Crystal record: Pb4C3Ge (P63mc)

This crystal was modelled from Si4C3Ge (P63mc; itself made from SiC by substitution) by replacing Si by Pb.

Quantum ESPRESSO relaxed the cell in rev-vdW-DF2, with GBRV 1.5 ultrasoft PBE pseudopotentials, cutoffs of 60 Ry for the orbitals and 480 Ry for the density, and Gaussian smearing of 0.1 eV.

Computing times, on virtual CPUs of a shared server
Method | k-points | One run
rev-vdW-DF2 (Quantum ESPRESSO) | 11×11×1 | 3.5 min on 16 CPUs
LAK (VASP) | 11×11×1 | not given
One run is the wall time to compute the 16-atom cell from scratch, at fixed geometry with those k-points, plus any analysis of its bands, orbitals and charges, which differs between methods.

The cell's proportions changed by 23% as it relaxed. A machine-learned potential finds that this structure, once disturbed, distorts and gains at least 27 meV per atom. The density of states is a broadened average over interpolated bands, and can be 20% or more from the value at the Fermi level itself. The formation energy's elemental references include diamond-cubic C.

Formation energy (eV/atom): rev-vdW-DF2 gives 1.247
Volume per atom (Å³): rev-vdW-DF2 gives 21.95
Density of states within 0.4 eV of E_F (states/eV per atom): rev-vdW-DF2 gives 0.25

It has no band gap in rev-vdW-DF2. Local-orbital LDA in the program CP2K disagrees on the volume per atom, giving 19.78 Å³.

In rev-vdW-DF2 it is unstable against its elements.

The crystal is hexagonal (P63mc). Its primitive cell in POSCAR format:
Pb4C3Ge
1.0
3.8879 0 0
-1.9439 3.367 0
0 0 26.8312
C Pb Ge
6 8 2
Direct
0.3333 0.6667 0.3332
0.6667 0.3333 0.2184
0.6667 0.3333 0.8332
0 0 0.6042
0 0 0.1042
0.3333 0.6667 0.7184
0.3333 0.6667 0.8594
0.3333 0.6667 0.632
0 0 0.0191
0.6667 0.3333 0.7453
0.6667 0.3333 0.3594
0.3333 0.6667 0.2453
0 0 0.5191
0.6667 0.3333 0.132
0.3333 0.6667 0.9643
0.6667 0.3333 0.4643